Relaxed structures: TiNi2Ga

In TiNi2Ga, every Ti atom was replaced by Nb, Hf or Ta. Each began in the structure of TiNi2Ga, and the atoms and the lattice relaxed within its symmetry.

TiNi2Ga (Fm-3m), relaxed in MS-B86bl (VASP):
{"group": "Fm-3m", "cell": {"a": 5.843}, "sites": [["Ga", "4b", 0, 0, 0.5], ["Ni", "8c", 0.25, 0.25, 0.25], ["Ti", "4a", 0, 0, 0]]}

NbNi2Ga (Fm-3m), relaxed in MS-B86bl (VASP):
{"group": "Fm-3m", "cell": {"a": 5.931}, "sites": [["Ga", "4b", 0, 0, 0.5], ["Nb", "4a", 0, 0, 0], ["Ni", "8c", 0.25, 0.25, 0.25]]}

HfNi2Ga (Fm-3m), relaxed in MS-B86bl (VASP):
{"group": "Fm-3m", "cell": {"a": 6.016}, "sites": [["Ga", "4b", 0, 0, 0.5], ["Hf", "4a", 0, 0, 0], ["Ni", "8c", 0.25, 0.25, 0.25]]}

TaNi2Ga (Fm-3m), relaxed in MS-B86bl (VASP):
{"group": "Fm-3m", "cell": {"a": 5.92}, "sites": [["Ga", "4b", 0, 0, 0.5], ["Ni", "8c", 0.25, 0.25, 0.25], ["Ta", "4a", 0, 0, 0]]}

HfNi2Ga (Fm-3m), held on the lattice of TiNi2Ga, spin-polarized, relaxed in r2SCAN (our DFT code):
{"group": "Fm-3m", "cell": {"a": 5.833}, "sites": [["Ga", "4b", 0, 0, 0.5], ["Hf", "4a", 0, 0, 0], ["Ni", "8c", 0.25, 0.25, 0.25]]}

HfNi2Ga (Fm-3m), held on the lattice of TiNi2Ga, spin-polarized, relaxed in PBEsol (our DFT code):
{"group": "Fm-3m", "cell": {"a": 5.811}, "sites": [["Ga", "4b", 0, 0, 0.5], ["Hf", "4a", 0, 0, 0], ["Ni", "8c", 0.25, 0.25, 0.25]]}

HfNi2Ga (Fm-3m), held on the lattice of TiNi2Ga, spin-polarized, relaxed in LDA (Quantum ESPRESSO):
{"group": "Fm-3m", "cell": {"a": 5.75}, "sites": [["Ga", "4b", 0, 0, 0.5], ["Hf", "4a", 0, 0, 0], ["Ni", "8c", 0.25, 0.25, 0.25]]}

HfNi2Ga (Fm-3m), held on the lattice of TiNi2Ga, spin-polarized, relaxed in MS-B86bl (VASP):
{"group": "Fm-3m", "cell": {"a": 5.844}, "sites": [["Ga", "4b", 0, 0, 0.5], ["Hf", "4a", 0, 0, 0], ["Ni", "8c", 0.25, 0.25, 0.25]]}
